Relaxed structures from a DFT study of interstitial Ar in ZrSiO4 (I41/amd)

They can include metastable forms and reference structures, such as a clean host or a free molecule. Learned potentials proposed many of the starting structures, and made any amorphous part.

A periodic cell (ArO168Si42Zr42, charge -2), relaxed in r2SCAN:
253
Lattice="-13.2452 0 5.988 -6.6226 -13.2452 0 3.3113 3.3113 14.9701" pbc="T T T"
O -4.534 -8.288 0.313
Si -3.326 -4.97 0.753
O -6.604 -12.815 1.166
O -6.618 -10.378 1.156
O -9.925 -12.815 1.817
O -3.327 -6.19 1.819
O -3.316 -3.748 1.82
Si -6.612 -11.594 2.235
Si -6.618 -4.978 2.236
Zr -3.305 -1.656 2.238
O -7.842 -8.291 2.641
O -5.409 -8.276 2.648
O -1.233 -1.596 2.644
O -5.397 -1.666 2.667
O -12.01 -11.608 3.316
O -7.832 -11.594 3.304
O -7.839 -4.969 3.301
O -5.399 -4.973 3.308
Zr -9.911 -11.598 3.744
Si -6.628 -8.276 3.72
Zr -9.941 -4.993 3.712
Zr -3.303 -4.967 3.747
Si -6.617 -1.67 3.739
O -9.904 -7.093 4.135
O -9.926 -9.515 4.154
O -3.308 -7.048 4.167
O -9.957 -2.903 4.168
O -3.301 -2.874 4.169
O -3.314 -0.44 4.168
O -13.24 -9.511 4.804
O -6.649 -9.484 4.799
O -13.268 -7.079 4.81
O -6.625 -7.051 4.781
O -6.612 -2.89 4.807
O -6.621 -0.445 4.803
O 0.039 -0.433 4.82
Zr -13.224 -11.592 5.231
Zr -6.578 -11.568 5.242
Si -9.921 -8.297 5.228
Zr -13.263 -4.987 5.234
Zr -6.625 -4.968 5.226
Si -9.941 -1.681 5.243
Si -3.307 -1.656 5.243
O -17.761 -11.603 5.648
O -11.178 -5.133 5.561
O -8.727 -5.003 5.623
O -15.322 -11.594 5.653
O -11.133 -11.584 5.652
O -8.705 -11.587 5.656
O -4.529 -4.955 5.659
O -2.095 -4.993 5.657
O -15.333 -8.285 6.307
O -11.146 -8.29 6.291
O -8.702 -8.289 6.299
O -4.524 -8.293 6.286
O -8.704 -1.713 6.293
O -4.534 -1.673 6.308
O -11.175 -1.631 6.282
O -2.112 -1.61 6.34
Si -9.986 -5.045 6.647
Si -16.542 -11.611 6.729
Si -9.918 -11.595 6.733
Zr -13.233 -8.28 6.727
Zr -6.608 -8.284 6.719
Si -3.309 -4.992 6.736
Zr -13.213 -1.671 6.749
Zr -6.615 -1.636 6.734
O -6.553 -6.193 7.105
O -13.259 -3.769 7.148
O -6.545 0.474 7.102
O -13.227 -10.354 7.154
O -6.648 -10.343 7.179
O -13.229 -6.194 7.161
O -6.667 -3.75 7.184
O -0.068 0.47 7.18
O -10.196 -3.801 7.609
O -16.554 -10.365 7.778
O -9.925 -10.377 7.807
O -9.902 -6.224 7.759
O -3.31 -6.212 7.802
O -3.293 -3.761 7.798
O -9.912 0.44 7.807
O -3.314 0.434 7.81
Si -13.222 -11.586 8.212
Si -6.637 -11.562 8.248
Zr -3.297 -8.364 8.201
Zr -16.554 -8.275 8.223
Zr -9.91 -8.294 8.241
Si -13.236 -4.973 8.239
Si -6.582 -5.005 8.21
Zr -3.324 -1.665 8.236
Zr -9.845 -1.759 8.265
O -7.732 -1.375 8.548
O -14.453 -8.286 8.646
O -12.014 -8.254 8.641
O -7.814 -8.282 8.647
O -5.383 -8.28 8.649
O -12.043 -1.753 8.69
O -5.371 -1.667 8.685
O -1.235 -1.658 8.671
O -18.635 -11.573 9.284
O -14.452 -11.585 9.266
O -12.016 -11.597 9.296
O -7.77 -5.21 9.279
O -14.474 -4.995 9.287
O -12.033 -4.965 9.332
O -5.372 -4.949 9.287
O -1.23 1.67 9.325
O 1.202 1.657 9.322
Zr -9.849 -4.924 9.587
O -9.162 -3.065 9.58
Zr -16.542 -11.558 9.687
Si -13.23 -8.268 9.716
Si -6.599 -8.28 9.725
Zr -3.305 -4.988 9.721
Si -13.289 -1.659 9.738
Si -6.636 -1.617 9.718
Zr -3.313 1.644 9.737
Si -0.038 -1.678 9.768
O -16.568 -9.458 10.081
O -9.876 -7.103 10.104
O -9.989 -0.483 10.071
O -9.935 -9.525 10.165
O -3.293 -7.059 10.157
O -3.306 -2.891 10.161
O -3.308 -0.448 10.161
O -13.161 -9.477 10.788
O -6.613 -9.503 10.798
O -13.29 -7.063 10.799
O -6.573 -7.078 10.819
O -13.511 -2.861 10.81
O -6.643 -2.865 10.765
O -0.031 -0.451 10.828
O -6.661 -0.423 10.828
Ar -10.983 -3.009 11.113
Zr -13.252 -11.549 11.221
Si -16.546 -8.289 11.208
Si -9.919 -8.279 11.214
Si -3.3 -8.277 11.22
Zr -13.247 -5 11.237
Zr -6.649 -4.967 11.203
Si -3.333 -1.67 11.229
Zr 0.006 1.651 11.229
O -15.237 -11.213 11.618
O -8.741 -4.977 11.632
O -4.547 -4.976 11.646
O -17.814 -11.362 11.653
O -2.096 -4.984 11.654
Si -9.878 -0.54 11.695
O -4.521 1.636 11.656
O -2.081 1.641 11.661
O 2.085 1.647 11.671
O -11.214 -5.387 11.771
O -15.325 -8.299 12.278
O -11.13 -8.279 12.304
O -8.699 -8.295 12.293
O -4.515 -8.289 12.3
O -4.558 -1.657 12.294
O -2.117 -1.669 12.311
O -8.77 -1.578 12.366
O -11.189 -1.134 12.567
Si -9.854 1.52 12.641
Zr -13.231 -8.278 12.719
Zr -6.611 -8.283 12.716
Si -9.949 -5.071 12.722
Si -3.326 -4.981 12.714
Zr -0.025 -1.668 12.742
Zr -6.685 -1.65 12.717
Si -3.304 1.641 12.724
Zr -13.265 -1.607 12.768
O -6.616 -10.377 13.147
O -6.64 -6.187 13.143
O -13.193 -3.749 13.139
O -6.641 -3.744 13.129
O -13.161 -10.346 13.173
O -13.339 -6.204 13.176
O 0 0.424 13.159
O -6.678 0.455 13.16
O -16.54 -10.422 13.772
O -9.922 -10.389 13.8
O -3.313 -6.2 13.787
O -10.004 -3.797 13.764
O -3.321 -3.76 13.787
O -3.303 0.422 13.797
O -9.813 -6.23 13.856
O -9.803 0.495 14.026
Zr -9.92 -8.302 14.222
Zr -3.297 -8.299 14.214
Si -13.246 -4.968 14.218
Si -6.632 -4.96 14.206
Zr -3.334 -1.666 14.211
Si 0.013 1.65 14.221
Si -6.607 1.673 14.232
Zr -9.963 -1.652 14.303
O -14.454 -8.314 14.644
O -7.83 -8.302 14.643
O -5.392 -8.284 14.641
O -5.414 -1.65 14.635
O -1.235 -1.662 14.65
O -12.009 -8.255 14.652
O -12.057 -1.719 14.718
O -7.854 -1.697 14.672
O -12.028 -5.009 15.293
O -5.404 -4.969 15.27
O -14.459 -4.932 15.299
O -7.836 -4.944 15.297
O -5.376 1.626 15.293
O 1.231 1.644 15.289
O -7.793 1.717 15.34
O -1.21 1.654 15.292
Si -13.236 -8.286 15.714
Si -6.611 -8.288 15.713
Zr -9.933 -4.99 15.705
Zr -3.313 -4.979 15.702
Si -6.623 -1.665 15.715
Zr -3.302 1.639 15.717
Zr -9.919 1.665 15.723
O -16.555 -9.492 16.135
O -9.925 -9.515 16.146
O -3.318 -2.885 16.131
O -3.305 -0.448 16.135
O -9.921 -7.075 16.158
O -9.96 -2.914 16.162
O -9.974 -0.462 16.207
O -13.206 -9.499 16.796
O -13.26 -7.068 16.789
O -6.617 -7.064 16.778
O -13.294 -2.893 16.827
O -6.6 -2.886 16.786
O -6.63 -0.446 16.785
Si -9.921 -8.297 17.218
Zr -13.252 -4.984 17.219
Zr -6.622 -4.98 17.203
Si -9.964 -1.696 17.238
Zr -6.618 1.649 17.221
O -11.161 -4.989 17.637
O -8.714 -4.977 17.638
O -4.524 1.633 17.638
O -8.706 1.655 17.658
O -15.324 -8.298 18.282
O -11.142 -8.29 18.286
O -11.181 -1.704 18.311
O -8.729 -1.698 18.276
Zr -13.232 -8.299 18.712
Si -9.939 -4.981 18.704
Si -9.933 1.641 18.719
O -13.24 -6.202 19.135
O -13.252 -3.763 19.142
O -6.594 2.854 19.135
O -9.929 0.41 19.778
O -9.94 2.863 19.786
Si -13.242 -4.983 20.208
O -12.043 -1.672 20.641

A periodic cell (ArO168Si42Zr42, charge -1, atomic moments summing to 0.7 μB), relaxed in r2SCAN:
253
Lattice="-13.2452 0 5.988 -6.6226 -13.2452 0 3.3113 3.3113 14.9701" pbc="T T T"
O -4.514 -8.239 0.311
Si -3.313 -4.942 0.744
O -6.616 -10.375 1.176
O -7.191 -12.788 1.262
O -9.971 -12.801 1.82
O -3.303 -6.156 1.823
O -3.329 -3.734 1.827
Si -6.621 -4.969 2.244
Zr -3.332 -1.646 2.245
Si -6.751 -11.592 2.254
O -7.829 -8.288 2.671
O -5.392 -8.258 2.665
O -1.264 -1.755 2.693
O -5.414 -1.655 2.676
O -12.021 -11.583 3.31
O -7.839 -4.988 3.313
O -5.404 -4.964 3.321
O -7.871 -11.449 3.413
Si -6.607 -8.276 3.741
Zr -9.929 -4.989 3.723
Si -6.634 -1.649 3.748
Zr -9.937 -11.585 3.755
Zr -3.314 -4.945 3.75
O -9.803 -2.916 4.069
O -9.943 -9.502 4.17
O -9.918 -7.072 4.161
O -3.308 -7.036 4.184
O -3.341 -2.873 4.178
O -3.307 -0.431 4.171
O -13.218 -9.494 4.803
O -6.573 -9.49 4.82
O -13.234 -7.058 4.808
O -6.619 -7.056 4.815
O -6.639 -2.874 4.814
O -6.614 -0.433 4.823
O -0.031 -0.444 4.789
Zr -13.194 -11.587 5.223
Zr -6.609 -11.59 5.23
Si -9.926 -8.285 5.241
Zr -13.243 -4.98 5.238
Zr -6.627 -4.965 5.242
Si -9.943 -1.794 5.227
Si -3.318 -1.651 5.244
O -15.219 -11.501 5.617
O -17.583 -11.167 5.626
O -11.125 -11.585 5.671
O -8.693 -11.598 5.694
O -11.147 -5.012 5.66
O -8.713 -4.974 5.662
O -4.532 -4.965 5.673
O -2.09 -4.956 5.673
O -11.138 -2.228 6.222
O -15.32 -8.256 6.305
O -11.144 -8.284 6.313
O -8.701 -8.292 6.305
O -4.523 -8.252 6.329
O -8.726 -1.658 6.307
O -2.094 -1.66 6.31
O -4.535 -1.648 6.317
Si -16.372 -11.4 6.739
Zr -13.235 -8.285 6.736
Zr -6.613 -8.277 6.737
Si -9.93 -4.987 6.74
Si -3.31 -4.964 6.743
Zr -13.336 -1.742 6.735
Zr -6.629 -1.644 6.748
Ar -11.531 0.057 6.734
Si -9.912 -11.593 6.752
O -13.303 -3.803 7.149
O -13.224 -10.364 7.169
O -6.611 -10.368 7.158
O -13.242 -6.216 7.168
O -6.62 -6.186 7.163
O -6.618 -3.746 7.162
O -6.588 0.444 7.177
O 0.011 0.435 7.153
O -9.922 -10.371 7.818
O -9.932 -6.219 7.802
O -3.303 -6.184 7.817
O -3.308 -3.746 7.814
O -3.302 0.432 7.817
O -9.515 0.633 7.849
O -16.47 -10.247 7.861
O -9.859 -3.815 7.861
Si -13.218 -11.58 8.248
Zr -9.925 -8.281 8.24
Zr -3.303 -8.276 8.246
Si -13.254 -4.999 8.24
Si -6.614 -4.966 8.235
Zr -9.903 -1.695 8.209
Zr -3.305 -1.656 8.237
Si 0.006 1.655 8.225
Zr -16.545 -8.218 8.255
O -12.066 -1.704 8.627
O -7.804 -1.661 8.65
O -14.453 -8.262 8.672
O -12.014 -8.285 8.666
O -7.834 -8.278 8.657
O -5.394 -8.276 8.666
O -5.379 -1.655 8.667
O -1.212 -1.649 8.651
O -18.676 -11.672 9.22
O -11.988 -11.589 9.308
O -14.468 -4.982 9.318
O -12.027 -4.975 9.301
O -7.822 -4.982 9.319
O -5.39 -4.964 9.303
O -1.213 1.655 9.299
O 1.223 1.659 9.297
O -14.392 -11.508 9.373
Zr -16.515 -11.568 9.703
Si -13.231 -8.273 9.739
Si -6.617 -8.276 9.732
Zr -9.923 -4.968 9.728
Zr -3.301 -4.968 9.738
Si -13.26 -1.681 9.718
Si -6.603 -1.649 9.731
Si 0.007 -1.647 9.722
Zr -3.301 1.656 9.739
O -9.952 -0.428 10.119
O -16.566 -9.479 10.178
O -9.927 -9.499 10.165
O -9.929 -7.059 10.158
O -3.29 -7.063 10.17
O -9.943 -2.877 10.16
O -3.298 -2.873 10.158
O -3.298 -0.433 10.158
O -13.221 -9.48 10.825
O -6.625 -9.498 10.799
O -13.236 -7.051 10.81
O -6.616 -7.056 10.801
O -13.239 -2.881 10.816
O -6.612 -2.868 10.805
O -6.611 -0.428 10.802
O 0.007 -0.427 10.791
Zr -13.234 -11.577 11.236
Si -16.553 -8.262 11.242
Si -9.932 -8.275 11.231
Si -3.294 -8.285 11.245
Zr -13.24 -4.966 11.234
Zr -6.616 -4.963 11.225
Si -3.305 -1.652 11.229
Si -9.941 -1.636 11.205
Zr -0.001 1.664 11.221
O -17.775 -11.59 11.63
O -4.521 -4.954 11.648
O 2.081 1.665 11.636
O -15.335 -11.588 11.65
O -11.153 -4.966 11.653
O -8.711 -4.958 11.65
O -2.081 -4.954 11.652
O -4.527 1.658 11.657
O -2.09 1.66 11.657
O -15.33 -8.263 12.31
O -11.152 -8.268 12.305
O -8.714 -8.271 12.302
O -4.534 -8.286 12.29
O -11.155 -1.635 12.287
O -8.719 -1.634 12.28
O -4.528 -1.646 12.295
O -2.087 -1.645 12.3
Si -16.562 -11.582 12.712
Zr -13.24 -8.274 12.736
Zr -6.623 -8.266 12.724
Si -9.931 -4.96 12.72
Si -3.302 -4.944 12.723
Zr -13.244 -1.655 12.713
Zr -6.623 -1.649 12.715
Zr 0.004 -1.644 12.716
Si -3.311 1.662 12.729
O -6.631 -6.167 13.132
O -6.614 -3.736 13.147
O -0.022 0.443 13.137
O -13.25 -10.367 13.158
O -6.633 -10.365 13.153
O -13.242 -6.184 13.154
O -13.239 -3.744 13.154
O -6.628 0.439 13.156
O -16.564 -10.364 13.788
O -9.945 -10.362 13.796
O -9.931 -6.176 13.796
O -3.312 -6.146 13.804
O -9.93 -3.736 13.787
O -3.305 -3.72 13.789
O -9.939 0.446 13.79
O -3.319 0.443 13.799
Zr -9.935 -8.27 14.22
Zr -3.348 -8.244 14.243
Si -13.239 -4.964 14.224
Si -6.613 -4.959 14.216
Zr -9.932 -1.645 14.205
Zr -3.311 -1.646 14.221
Si -6.633 1.658 14.227
Si -0.039 1.655 14.215
O -5.466 -8.2 14.589
O -12.019 -1.652 14.638
O -7.844 -1.665 14.63
O -5.403 -1.659 14.637
O -1.224 -1.632 14.648
O -14.461 -8.284 14.657
O -12.027 -8.282 14.66
O -7.869 -8.274 14.652
O -14.458 -4.965 15.294
O -12.017 -4.963 15.291
O -7.832 -4.965 15.288
O -5.393 -4.962 15.29
O 1.159 1.606 15.305
O -7.852 1.661 15.298
O -5.414 1.662 15.298
O -1.257 1.664 15.286
Si -13.246 -8.286 15.737
Si -6.637 -8.273 15.71
Zr -9.922 -4.958 15.712
Zr -3.29 -4.968 15.708
Si -6.625 -1.66 15.703
Zr -9.939 1.658 15.72
Zr -3.329 1.666 15.723
O -9.929 -9.492 16.136
O -9.931 -7.049 16.142
O -9.919 -2.868 16.13
O -3.302 -2.872 16.138
O -9.937 -0.433 16.136
O -16.538 -9.5 16.15
O -3.322 -0.43 16.151
O -13.253 -9.502 16.815
O -13.248 -7.058 16.797
O -6.618 -7.057 16.788
O -13.243 -2.865 16.781
O -6.62 -2.88 16.78
O -6.635 -0.437 16.759
Si -9.932 -8.274 17.206
Zr -13.228 -4.953 17.211
Zr -6.607 -4.975 17.21
Si -9.931 -1.654 17.208
Zr -6.634 1.658 17.224
O -8.695 -4.96 17.633
O -11.128 -4.942 17.622
O -4.536 1.695 17.639
O -8.728 1.623 17.663
O -15.332 -8.295 18.321
O -11.147 -8.291 18.271
O -11.154 -1.673 18.274
O -8.711 -1.648 18.282
Zr -13.23 -8.239 18.742
Si -9.917 -4.963 18.703
Si -9.964 1.644 18.722
O -13.158 -6.114 19.073
O -13.243 -3.71 19.134
O -6.711 2.84 19.222
O -10.038 0.398 19.762
O -9.984 2.839 19.811
Si -13.226 -4.938 20.197
O -12.032 -1.653 20.627

A periodic cell (ArO168Si42Zr42, charge +1, atomic moments summing to 0.9 μB), relaxed in r2SCAN:
253
Lattice="-13.2452 0 5.988 -6.6226 -13.2452 0 3.3113 3.3113 14.9701" pbc="T T T"
O -4.537 -8.291 0.325
Si -3.28 -4.981 0.751
O -6.631 -12.837 1.179
O -6.633 -10.403 1.178
O -9.936 -12.815 1.834
O -3.289 -6.195 1.823
O -3.313 -3.751 1.807
Si -6.603 -4.946 2.21
Si -6.632 -11.621 2.251
Zr -3.286 -1.659 2.26
O -7.844 -8.287 2.664
O -5.409 -8.302 2.667
O -1.212 -1.67 2.666
O -5.412 -1.627 2.698
O -12.032 -11.566 3.331
O -7.851 -11.603 3.319
O -7.832 -4.954 3.273
O -5.396 -4.945 3.298
Zr -9.94 -11.595 3.748
Si -6.627 -8.283 3.741
Zr -9.92 -4.973 3.732
Zr -3.31 -4.975 3.738
Si -6.632 -1.647 3.781
O -9.934 -9.504 4.168
O -9.926 -7.064 4.177
O -3.32 -7.062 4.161
O -9.92 -2.882 4.156
O -3.316 -2.879 4.165
O -3.312 -0.444 4.171
O -13.253 -9.495 4.827
O -6.632 -9.5 4.811
O -13.246 -7.057 4.814
O -6.625 -7.055 4.802
O -6.625 -2.876 4.827
O -6.635 -0.426 4.838
O -0.003 -0.442 4.804
Zr -6.627 -11.594 5.228
Si -9.934 -8.285 5.242
Zr -13.226 -4.974 5.245
Zr -6.617 -4.967 5.225
Si -9.926 -1.67 5.242
Si -3.318 -1.663 5.244
Zr -13.254 -11.582 5.259
O -8.704 -4.969 5.649
O -17.787 -11.606 5.672
O -15.342 -11.593 5.674
O -11.161 -11.601 5.663
O -8.718 -11.603 5.665
O -11.14 -4.969 5.659
O -4.532 -4.979 5.652
O -2.092 -4.976 5.656
O -15.34 -8.287 6.317
O -11.157 -8.284 6.31
O -8.715 -8.288 6.314
O -4.536 -8.279 6.304
O -11.151 -1.673 6.309
O -8.71 -1.667 6.321
O -4.537 -1.662 6.317
O -2.096 -1.662 6.312
Si -16.564 -11.601 6.741
Si -9.941 -11.603 6.73
Zr -13.247 -8.279 6.741
Zr -6.626 -8.279 6.73
Si -9.919 -4.968 6.729
Si -3.313 -4.976 6.726
Zr -13.24 -1.677 6.737
Zr -6.623 -1.652 6.76
O -6.614 -10.372 7.143
O -6.628 -6.185 7.147
O 0.014 0.43 7.134
O -13.244 -10.37 7.178
O -13.244 -6.191 7.16
O -13.235 -3.756 7.163
O -6.621 -3.743 7.164
O -6.622 0.439 7.177
O -16.562 -10.379 7.812
O -9.947 -10.379 7.798
O -9.926 -6.187 7.801
O -3.311 -6.192 7.804
O -3.317 -3.755 7.791
O -9.92 -3.749 7.803
O -9.935 0.426 7.814
O -3.326 0.426 7.811
Zr -16.557 -8.288 8.237
Zr -9.941 -8.273 8.224
Zr -3.319 -8.285 8.229
Si -13.241 -4.974 8.235
Si -6.624 -4.97 8.225
Zr -9.928 -1.66 8.235
Zr -3.309 -1.669 8.234
Si -0.003 1.647 8.2
Si -13.244 -11.591 8.251
O -12.033 -8.259 8.648
O -5.407 -8.263 8.641
O -14.47 -8.279 8.661
O -7.847 -8.29 8.657
O -12.019 -1.666 8.655
O -1.221 -1.662 8.653
O -7.835 -1.632 8.68
O -5.396 -1.639 8.68
O -18.655 -11.605 9.304
O -14.462 -11.597 9.326
O -12.03 -11.599 9.332
O -14.464 -4.966 9.303
O -12.023 -4.972 9.305
O -7.843 -4.973 9.3
O -5.408 -4.976 9.301
O -1.224 1.628 9.253
O 1.206 1.647 9.289
Zr -16.565 -11.592 9.728
Zr -9.931 -11.579 9.689
Si -13.246 -8.274 9.726
Si -6.62 -8.276 9.719
Zr -9.934 -4.966 9.722
Zr -3.316 -4.983 9.713
Si -13.237 -1.663 9.726
Si -0.004 -1.656 9.727
Si -6.614 -1.641 9.754
O -9.992 -9.471 10.113
O -9.94 -2.878 10.149
O -3.325 -2.896 10.112
O -16.562 -9.499 10.15
O -3.318 -7.071 10.155
O -9.938 -7.045 10.156
O -9.935 -0.438 10.159
O -3.258 -0.438 10.211
O -13.236 -9.495 10.796
O -6.574 -9.498 10.785
O -13.245 -7.055 10.801
O -6.639 -7.067 10.801
O -13.245 -2.88 10.799
O -6.642 -2.88 10.808
O -0.026 -0.442 10.812
O -6.593 -0.441 10.859
Zr -13.263 -11.574 11.242
Si -16.562 -8.28 11.223
Si -9.95 -8.273 11.213
Si -3.325 -8.291 11.229
Zr -13.246 -4.961 11.223
Zr -6.634 -4.991 11.214
Si -9.947 -1.662 11.222
Si -3.295 -1.713 11.22
Zr 0.033 1.666 11.182
O -2.007 1.98 11.491
O -17.784 -11.595 11.64
O -15.356 -11.563 11.632
O -8.723 -4.97 11.643
O -2.095 -5.002 11.646
O -11.16 -4.962 11.65
O -4.54 -4.999 11.653
O 2.081 1.634 11.666
O -4.444 1.675 11.672
O -15.341 -8.273 12.294
O -11.157 -8.282 12.306
O -8.73 -8.311 12.291
O -4.543 -8.294 12.304
O -2.068 -1.871 12.283
O -4.511 -1.772 12.3
O -11.161 -1.663 12.297
O -8.727 -1.677 12.296
Si -3.123 1.82 12.613
Si -16.57 -11.589 12.717
Zr -6.628 -8.296 12.721
Zr -13.256 -8.246 12.717
Si -3.314 -5.057 12.707
Si -9.939 -4.96 12.718
Zr -13.251 -1.657 12.714
Zr -6.671 -1.732 12.727
Zr 0.027 -1.686 12.713
O -13.283 -10.327 13.124
O -6.668 -3.797 13.118
O -13.245 -3.741 13.146
O -6.63 -10.382 13.155
O -13.247 -6.176 13.15
O -6.634 -6.218 13.153
O -0.059 0.431 13.16
O -6.872 0.503 13.204
O -2.51 0.45 13.391
O -16.577 -10.369 13.787
O -9.934 -6.184 13.788
O -3.319 -6.25 13.798
O -3.297 -3.856 13.814
O -9.939 -3.746 13.796
O -9.946 0.435 13.788
O -9.93 -10.41 13.853
Ar -4.61 0.239 13.921
Zr -3.324 -8.32 14.225
Zr -9.946 -8.246 14.219
Si -13.246 -4.955 14.222
Si -6.632 -4.996 14.221
Zr -3.208 -1.884 14.203
Zr -9.95 -1.651 14.219
Si -0.018 1.658 14.241
Si -6.763 1.772 14.257
O -14.469 -8.281 14.649
O -5.418 -8.299 14.65
O -7.856 -1.692 14.642
O -1.186 -1.727 14.639
O -12.031 -1.639 14.644
O -12.028 -8.277 14.66
O -7.862 -8.296 14.652
O -5.431 -1.942 14.652
O -14.467 -4.957 15.29
O -12.023 -4.964 15.29
O -7.847 -4.976 15.296
O -5.407 -4.985 15.288
O 1.218 1.632 15.293
O -7.94 1.746 15.343
O -1.214 1.706 15.355
O -5.543 1.902 15.371
Si -13.255 -8.269 15.73
Si -6.637 -8.291 15.721
Zr -3.317 -5.034 15.741
Zr -9.937 -4.95 15.72
Si -6.635 -1.725 15.718
Zr -9.975 1.653 15.725
Zr -3.281 1.761 15.844
O -16.588 -9.508 16.145
O -9.941 -7.039 16.139
O -9.933 -2.871 16.146
O -3.26 -2.896 16.138
O -9.937 -0.436 16.14
O -3.267 -0.428 16.074
O -9.934 -9.461 16.178
O -6.584 -0.437 16.718
O -13.291 -9.458 16.84
O -6.635 -7.069 16.79
O -13.249 -7.041 16.789
O -13.211 -2.88 16.781
O -6.68 -2.895 16.836
Si -9.942 -8.227 17.241
Zr -13.244 -4.972 17.213
Zr -6.632 -4.984 17.225
Si -9.923 -1.651 17.216
Zr -6.657 1.679 17.23
O -11.155 -4.97 17.642
O -8.719 -4.974 17.646
O -4.519 1.665 17.648
O -8.727 1.637 17.659
O -15.354 -8.293 18.294
O -11.164 -8.253 18.301
O -11.145 -1.653 18.286
O -8.704 -1.639 18.288
Zr -13.262 -8.275 18.724
Si -9.938 -4.969 18.718
Si -9.941 1.634 18.725
O -13.255 -6.193 19.14
O -13.229 -3.762 19.136
O -6.617 2.867 19.147
O -9.943 0.419 19.794
O -9.946 2.852 19.792
Si -13.247 -4.979 20.214
O -12.008 -1.653 20.626

A periodic cell (ArO64Si16Zr16), relaxed in r2SCAN:
97
Lattice="6.6226 -6.6226 5.988 6.6226 6.6226 5.988 -6.6226 -6.6226 5.988" pbc="T T T"
O 1.242 -1.726 2.571
O -1.2 -1.572 2.729
Si 0.105 -1.629 3.71
Zr 3.31 1.67 3.725
O 3.331 -2.864 4.174
O 3.31 -0.425 4.158
O 0.474 -0.428 4.728
O 0.01 -2.839 4.801
Zr -0.007 -4.946 5.218
Si 3.322 -1.645 5.227
O 4.531 -4.975 5.639
O 4.543 1.648 5.638
O 2.138 1.756 5.618
O -2.098 -4.963 5.664
O 2.09 -4.96 5.655
O -4.543 -4.932 5.674
O 2.135 -1.724 6.338
O 4.531 -1.61 6.305
Si -3.321 -4.95 6.735
Si 3.317 -4.963 6.721
Zr 0.099 -1.692 6.724
Zr 6.576 -1.632 6.735
Si 3.336 1.685 6.714
Zr 6.624 4.985 6.71
O -0.008 -6.173 7.143
O 0.029 -3.741 7.141
O 6.597 2.893 7.135
O 6.637 -6.171 7.16
O 6.55 -3.731 7.17
O 6.599 0.456 7.152
O -3.322 -6.182 7.793
O 3.312 -6.165 7.818
O 3.344 -3.745 7.799
O 3.299 0.458 7.777
O 3.349 2.901 7.77
O -3.393 -3.785 7.87
Zr 3.303 -8.259 8.233
Zr -3.305 -8.241 8.21
Si -0.004 -4.958 8.212
Si 6.597 -4.955 8.236
Zr 3.308 -1.636 8.22
Si 6.614 1.68 8.217
O -1.23 -8.274 8.635
O 1.19 -8.266 8.619
O 1.208 -1.674 8.636
O -1.216 -1.573 8.568
O 7.834 -1.616 8.647
O 5.39 -1.632 8.666
O -1.231 -4.944 9.267
O 1.21 -4.945 9.282
O 7.833 -4.878 9.292
O 5.398 1.689 9.293
O 7.828 1.667 9.298
O 5.406 -5.02 9.357
Si -0.014 -8.261 9.711
Zr 3.274 -4.899 9.723
Si -0.029 -1.623 9.692
Si 6.623 -1.611 9.717
Zr 3.314 1.644 9.708
Zr 9.936 1.672 9.702
O 3.176 -9.554 10.055
O 3.227 -2.808 10.064
O 9.971 -2.84 10.136
O 3.309 -0.409 10.135
O 9.94 -0.413 10.116
O 3.155 -7.141 10.153
O -0.027 -9.477 10.791
O -0.031 -7.033 10.771
O -0.06 -2.849 10.758
O 6.659 -2.829 10.787
O -0.004 -0.408 10.769
O 6.612 -0.401 10.791
Zr -0.001 -11.564 11.216
Si 3.161 -8.433 11.2
Zr -0.024 -4.95 11.197
Zr 6.727 -4.872 11.208
Si 3.304 -1.64 11.195
Si 9.946 -1.618 11.209
O 2.035 -4.948 11.629
O 4.396 -4.402 11.64
Ar 4.995 -6.644 11.756
O 2.08 -1.648 12.249
O 4.332 -8.784 12.299
O 1.988 -8.279 12.298
O 4.526 -1.622 12.265
O 8.719 -1.617 12.276
O 11.157 -1.606 12.296
Si 3.232 -4.796 12.714
Zr 6.617 -1.632 12.712
O 6.66 -3.727 13.132
O 6.931 -6.155 13.175
O 3.305 -6.104 13.719
O 3.179 -3.678 13.867
Zr 3.283 -8.302 14.187
Si 6.693 -4.943 14.216
O 5.418 -4.964 15.229
O 7.859 -4.897 15.334
